Computed properties of BaRhIrGa2 (I-4m2)

BaRhIrGa2 was derived from BaRhIrSn2 (I-4m2) by replacing Sn by Ga.

Method
The geometry is from r2SCAN (500 eV cutoff) under symmetry constraints. Values from PBEsol follow a separate relaxation.

Computing times, on virtual CPUs of a shared AMD EPYC server
Method | k-points | One run
r2SCAN | 8×8×8 | 64 s on 1 CPU
PBEsol | 8×8×8 | 39 s on 1 CPU
r2SCAN+rVV10+SOC | 8×8×8 | 1.9 min on 1 CPU
HSE06 | 7×7×7 | 88 s on 4 CPUs
One run is the wall time to compute the 5-atom cell from scratch, at fixed geometry with those k-points, plus any analysis of its bands, orbitals and charges, which differs between methods.

The plasma energy is the unscreened one, from the bands' slopes on the Fermi surface, which was sampled on a fine grid of its own, and not on the k-mesh. It is not the plasmon's energy, which is shifted by transitions between bands. Among metals that have been measured, Drude fits to optical data mostly come within 10% of such values for simple and noble metals. They are up to about 40% lower for transition metals and their compounds, and lower still for strongly correlated ones. The mean over directions is a root mean square. Spin-orbit coupling can matter with Ir: in tests on metals with 5d elements, it lowered the plasma energy by 5% typically and 17% at most. The resistivity is only the part that phonons cause in a perfect, ordered crystal, by the Boltzmann equation with harmonic phonons and no thermal expansion. In tests, half of 74 compounds measured 1.1 to 2 times r2SCAN's value, or 1.2 to 2.1 times PBEsol's, in part from their defects. A quarter measured more, carbides often several times as much, and a few about a third less than was computed. Spin-orbit coupling is left out, and can matter with Ir: in tests with Ta, W, Re, Ir and Pt, leaving it out put the resistivity 4 to 36% low. The mean over directions is the inverse of the mean conductivity, and is near a polycrystal's value.

Structure
Tetragonal, I-4m2 (No. 119), with a = 4.420 Å, c = 10.555 Å
Rh 2d (1/2, 0, 1/4)
Ga 4e (0, 0, 0.3558)
Ba 2a (0, 0, 0)
Ir 2c (0, 1/2, 1/4)

Stability
At 0 K, r2SCAN finds no imaginary vibration in a supercell of 135 atoms.

Properties
Property | r2SCAN | PBEsol
Formation energy (eV/atom) | −0.649 | −0.550
Volume per atom (Å³) | 20.62 | 19.80
Resistivity from phonons at 300 K (mean over directions), in μΩ cm | 33.1 | 34.8
Drude plasma energy (mean over directions), in eV | 2.17 | 2.64

It has no band gap in r2SCAN. It has none in HSE06 either.